Relaxed structures: LiCa2NSe

In LiCa2NSe, one N atom in 8 was replaced by C, O or Ge. All runs used one cell of 40 atoms, in which the atoms and the lattice relaxed.

LiCa2NSe (P4/mmm), relaxed in r2SCAN:
{"group": "P4/mmm", "cell": {"a": 4.795, "c": 4.009}, "sites": [["Ca", "2e", 0, 0.5, 0.5], ["Li", "1a", 0, 0, 0], ["N", "1b", 0, 0, 0.5], ["Se", "1c", 0.5, 0.5, 0]]}

LiCa2NSe (P4/mmm), relaxed in HSE06:
{"group": "P4/mmm", "cell": {"a": 4.796, "c": 4.007}, "sites": [["Ca", "2e", 0, 0.5, 0.5], ["Li", "1a", 0, 0, 0], ["N", "1b", 0, 0, 0.5], ["Se", "1c", 0.5, 0.5, 0]]}

LiCa2NSe (P4/mmm), relaxed in CAM-B3LYP:
{"group": "P4/mmm", "cell": {"a": 4.8, "c": 4.002}, "sites": [["Ca", "2e", 0, 0.5, 0.5], ["Li", "1a", 0, 0, 0], ["N", "1b", 0, 0, 0.5], ["Se", "1c", 0.5, 0.5, 0]]}

C substituting for N in LiCa2NSe (P4/mmm), 1 in 8, spin-polarized, relaxed in r2SCAN:
{"group": "I4/mmm", "cell": {"a": 9.621, "c": 16.1}, "sites": [["C", "2a", 0, 0, 0], ["Ca", "8i", 0, 0.2547, 0], ["Ca", "8j", 0, 0.2484, 0.5], ["Ca", "16n", 0, 0.2498, 0.2505], ["Li", "4e", 0, 0, 0.1305], ["Li", "4e", 0, 0, 0.3752], ["Li", "8g", 0, 0.5, 0.1256], ["N", "2b", 0, 0, 0.5], ["N", "4c", 0, 0.5, 0], ["N", "4d", 0, 0.5, 0.25], ["N", "4e", 0, 0, 0.2515], ["Se", "16m", 0.2482, 0.2482, 0.375]]}

C substituting for N in LiCa2NSe (P4/mmm), 1 in 8, spin-polarized, relaxed in PBEsol:
{"group": "I4/mmm", "cell": {"a": 9.54, "c": 15.981}, "sites": [["C", "2a", 0, 0, 0], ["Ca", "8i", 0, 0.2543, 0], ["Ca", "8j", 0, 0.2484, 0.5], ["Ca", "16n", 0, 0.2498, 0.2504], ["Li", "4e", 0, 0, 0.1301], ["Li", "4e", 0, 0, 0.3752], ["Li", "8g", 0, 0.5, 0.1256], ["N", "2b", 0, 0, 0.5], ["N", "4c", 0, 0.5, 0], ["N", "4d", 0, 0.5, 0.25], ["N", "4e", 0, 0, 0.2514], ["Se", "16m", 0.2482, 0.2482, 0.375]]}

C substituting for N in LiCa2NSe (P4/mmm), 1 in 8, spin-polarized, relaxed in HSE06:
{"group": "I4/mmm", "cell": {"a": 9.624, "c": 16.091}, "sites": [["C", "2a", 0, 0, 0], ["Ca", "8i", 0, 0.2554, 0], ["Ca", "8j", 0, 0.2483, 0.5], ["Ca", "16n", 0, 0.2498, 0.2505], ["Li", "4e", 0, 0, 0.1307], ["Li", "4e", 0, 0, 0.3752], ["Li", "8g", 0, 0.5, 0.1257], ["N", "2b", 0, 0, 0.5], ["N", "4c", 0, 0.5, 0], ["N", "4d", 0, 0.5, 0.25], ["N", "4e", 0, 0, 0.2516], ["Se", "16m", 0.2484, 0.2484, 0.375]]}

C substituting for N in LiCa2NSe (P4/mmm), 1 in 8, spin-polarized, relaxed in CAM-B3LYP:
{"group": "I4/mmm", "cell": {"a": 9.634, "c": 16.071}, "sites": [["C", "2a", 0, 0, 0], ["Ca", "8i", 0, 0.2555, 0], ["Ca", "8j", 0, 0.2483, 0.5], ["Ca", "16n", 0, 0.2498, 0.2506], ["Li", "4e", 0, 0, 0.1308], ["Li", "4e", 0, 0, 0.3752], ["Li", "8g", 0, 0.5, 0.1257], ["N", "2b", 0, 0, 0.5], ["N", "4c", 0, 0.5, 0], ["N", "4d", 0, 0.5, 0.25], ["N", "4e", 0, 0, 0.2515], ["Se", "16m", 0.2483, 0.2483, 0.375]]}

O substituting for N in LiCa2NSe (P4/mmm), 1 in 8, relaxed in r2SCAN:
{"group": "I4/mmm", "cell": {"a": 9.568, "c": 16.005}, "sites": [["Ca", "8i", 0, 0.2553, 0], ["Ca", "8j", 0, 0.2493, 0.5], ["Ca", "16n", 0, 0.2503, 0.2509], ["Li", "4e", 0, 0, 0.1261], ["Li", "4e", 0, 0, 0.3752], ["Li", "8g", 0, 0.5, 0.1257], ["N", "2b", 0, 0, 0.5], ["N", "4c", 0, 0.5, 0], ["N", "4d", 0, 0.5, 0.25], ["N", "4e", 0, 0, 0.2512], ["O", "2a", 0, 0, 0], ["Se", "16m", 0.2456, 0.2456, 0.1238]]}

O substituting for N in LiCa2NSe (P4/mmm), 1 in 8, relaxed in PBEsol:
{"group": "I4/mmm", "cell": {"a": 9.492, "c": 15.883}, "sites": [["Ca", "8i", 0, 0.2551, 0], ["Ca", "8j", 0, 0.2493, 0.5], ["Ca", "16n", 0, 0.2503, 0.2509], ["Li", "4e", 0, 0, 0.1258], ["Li", "4e", 0, 0, 0.3752], ["Li", "8g", 0, 0.5, 0.1256], ["N", "2b", 0, 0, 0.5], ["N", "4c", 0, 0.5, 0], ["N", "4d", 0, 0.5, 0.25], ["N", "4e", 0, 0, 0.251], ["O", "2a", 0, 0, 0], ["Se", "16m", 0.2459, 0.2459, 0.1239]]}

O substituting for N in LiCa2NSe (P4/mmm), 1 in 8, relaxed in HSE06:
{"group": "I4/mmm", "cell": {"a": 9.579, "c": 15.99}, "sites": [["Ca", "8i", 0, 0.2556, 0], ["Ca", "8j", 0, 0.2492, 0.5], ["Ca", "16n", 0, 0.2504, 0.2509], ["Li", "4e", 0, 0, 0.1261], ["Li", "4e", 0, 0, 0.3752], ["Li", "8g", 0, 0.5, 0.1257], ["N", "2b", 0, 0, 0.5], ["N", "4c", 0, 0.5, 0], ["N", "4d", 0, 0.5, 0.25], ["N", "4e", 0, 0, 0.2512], ["O", "2a", 0, 0, 0], ["Se", "16m", 0.2455, 0.2455, 0.1237]]}

Ge substituting for N in LiCa2NSe (P4/mmm), 1 in 8, spin-polarized, relaxed in r2SCAN:
{"group": "I4/mmm", "cell": {"a": 9.803, "c": 16.24}, "sites": [["Ca", "8i", 0, 0.2728, 0], ["Ca", "8j", 0, 0.2435, 0.5], ["Ca", "16n", 0, 0.2494, 0.2526], ["Ge", "2a", 0, 0, 0], ["Li", "4e", 0, 0, 0.1433], ["Li", "4e", 0, 0, 0.3765], ["Li", "8g", 0, 0.5, 0.1274], ["N", "2b", 0, 0, 0.5], ["N", "4c", 0, 0.5, 0], ["N", "4d", 0, 0.5, 0.25], ["N", "4e", 0, 0, 0.2561], ["Se", "16m", 0.2437, 0.2437, 0.3748]]}

Ge substituting for N in LiCa2NSe (P4/mmm), 1 in 8, spin-polarized, relaxed in PBEsol (doubtful):
{"group": "I4/mmm", "cell": {"a": 9.716, "c": 16.123}, "sites": [["Ca", "8i", 0, 0.2725, 0], ["Ca", "8j", 0, 0.2436, 0.5], ["Ca", "16n", 0, 0.2492, 0.2525], ["Ge", "2a", 0, 0, 0], ["Li", "4e", 0, 0, 0.143], ["Li", "4e", 0, 0, 0.3766], ["Li", "8g", 0, 0.5, 0.1273], ["N", "2b", 0, 0, 0.5], ["N", "4c", 0, 0.5, 0], ["N", "4d", 0, 0.5, 0.25], ["N", "4e", 0, 0, 0.2563], ["Se", "16m", 0.2441, 0.2441, 0.3751]]}

Ge substituting for N in LiCa2NSe (P4/mmm), 1 in 8, spin-polarized, relaxed in HSE06:
{"group": "I4/mmm", "cell": {"a": 9.811, "c": 16.232}, "sites": [["Ca", "8i", 0, 0.2736, 0], ["Ca", "8j", 0, 0.2433, 0.5], ["Ca", "16n", 0, 0.2494, 0.2528], ["Ge", "2a", 0, 0, 0], ["Li", "4e", 0, 0, 0.1439], ["Li", "4e", 0, 0, 0.3766], ["Li", "8g", 0, 0.5, 0.1275], ["N", "2b", 0, 0, 0.5], ["N", "4c", 0, 0.5, 0], ["N", "4d", 0, 0.5, 0.25], ["N", "4e", 0, 0, 0.2565], ["Se", "16m", 0.244, 0.244, 0.3749]]}

Ge substituting for N in LiCa2NSe (P4/mmm), 1 in 8, spin-polarized, relaxed in CAM-B3LYP:
{"group": "I4/mmm", "cell": {"a": 9.819, "c": 16.22}, "sites": [["Ca", "8i", 0, 0.2735, 0], ["Ca", "8j", 0, 0.2432, 0.5], ["Ca", "16n", 0, 0.2494, 0.253], ["Ge", "2a", 0, 0, 0], ["Li", "4e", 0, 0, 0.144], ["Li", "4e", 0, 0, 0.3765], ["Li", "8g", 0, 0.5, 0.1277], ["N", "2b", 0, 0, 0.5], ["N", "4c", 0, 0.5, 0], ["N", "4d", 0, 0.5, 0.25], ["N", "4e", 0, 0, 0.2561], ["Se", "16m", 0.2433, 0.2433, 0.3747]]}
